Monoclinic Ca2FeNbO6 from first principles

The starting structure is that of Ca2FeTaO6 (P21/m), with Ta replaced by Nb.

VASP relaxed the atoms and the lattice in PBE+U, with PBE PAW potentials (O, Ca_pv, Fe_pv, Nb_pv), a 520 eV cutoff, Gaussian smearing of 0.05 eV, U = 5.3 eV on Fe d and 4×3×4 k-points along the computed cell's own vectors. r2SCAN was run once at that geometry, with no U, from the same starting spins. The spins are collinear and spin–orbit coupling is left out, so no moment has an orbital part. An atom's moment is the part within a sphere round it, so the atoms' moments needn't add up to the cell's. In a test, such moments on V to Ni lay typically 0.2 to 0.4 μB from measured ordered moments. In a test, a search of spin orders like the one below ended with antiparallel spins for three in four known antiferromagnets, and with parallel ones for seven in eight ferromagnets.

Computing times, on virtual CPUs of a shared Intel Xeon server
Method | k-points | Work | Runs | Total CPU time
PBE+U (VASP) | 4×3×4 | 1 cell of 20 atoms, relaxed | 5 | 72 min
r2SCAN (VASP) | 4×3×4 | 1 cell of 20 atoms, fixed geometry | 1 | 35 min
A total includes any relaxation, mostly from another method's geometry, and further runs for band edges, spin states, other properties or references, whose cells and meshes can differ.

The PBE+U formation energy is against the pure elements, each relaxed by the same method but with no U on Fe. It includes the fitted corrections of Wang et al. (2021) that the Materials Project uses: −0.687 eV for each O and −2.256 eV for each Fe. In a test on known compounds, such values lay typically 0.05 eV per atom from measured enthalpies, and over 0.18 in one case of ten. It doesn't show whether the crystal is stable against other compounds.

Net spin moment of the 20-atom cell: PBE+U gives 0.00 μB, r2SCAN gives 0.00 μB
Formation energy: PBE+U gives −2.940 eV/atom
Volume: PBE+U gives 12.11 Å³ per atom

In PBE+U the state given has antiparallel spins that cancel, and a gap at the computed k-points. Its spins started with sizes of 5 μB on Fe. The crystal was first relaxed from a start with parallel spins, and one other pattern of signs was then tried at that geometry. That lay 70 meV per atom of Fe below the first state, so it was relaxed in its turn and is the one given. The first had parallel spins, with a net moment of 10.00 μB for this cell. An order that wasn't tried may lie lower. The relaxation kept the symmetry of the atoms and their starting spins. Any distortions of under 0.02 Å were then averaged out.

The crystal is monoclinic (P21/m). Its 20-atom cell in extended XYZ format, in Å:
20
Lattice="5.4785 0 0.0062 0 7.814 0 -0.0272 0 5.6584" pbc="T T T"
O 1.054 3.521 4.481
O 3.851 4.276 3.953
O 4.397 4.293 1.184
O 1.6 0.369 1.711
O 4.936 1.954 2.66
O 1.6 3.538 1.711
O 3.851 7.445 3.953
O 1.054 0.386 4.481
O 2.247 5.861 0.169
O 4.397 7.428 1.184
O 3.205 1.954 5.496
O 0.515 5.861 3.005
Ca 5.416 5.861 5.421
Ca 2.8 5.861 2.465
Ca 2.651 1.954 3.2
Ca 0.035 1.954 0.243
Fe 2.739 0 0.003
Fe 2.739 3.907 0.003
Nb -0.014 0 2.829
Nb -0.014 3.907 2.829

Spin moments in μB, in the same order of atoms:
PBE+U: −0.07 −0.07 −0.07 0.07 0.00 −0.07 0.07 0.07 0.00 0.07 0.00 0.00 0.00 0.00 0.00 0.00 4.27 −4.27 0.04 −0.04
r2SCAN: −0.09 −0.08 −0.09 0.08 0.00 −0.08 0.08 0.09 0.00 0.09 0.00 0.00 0.00 0.00 0.00 0.00 4.09 −4.09 0.05 −0.05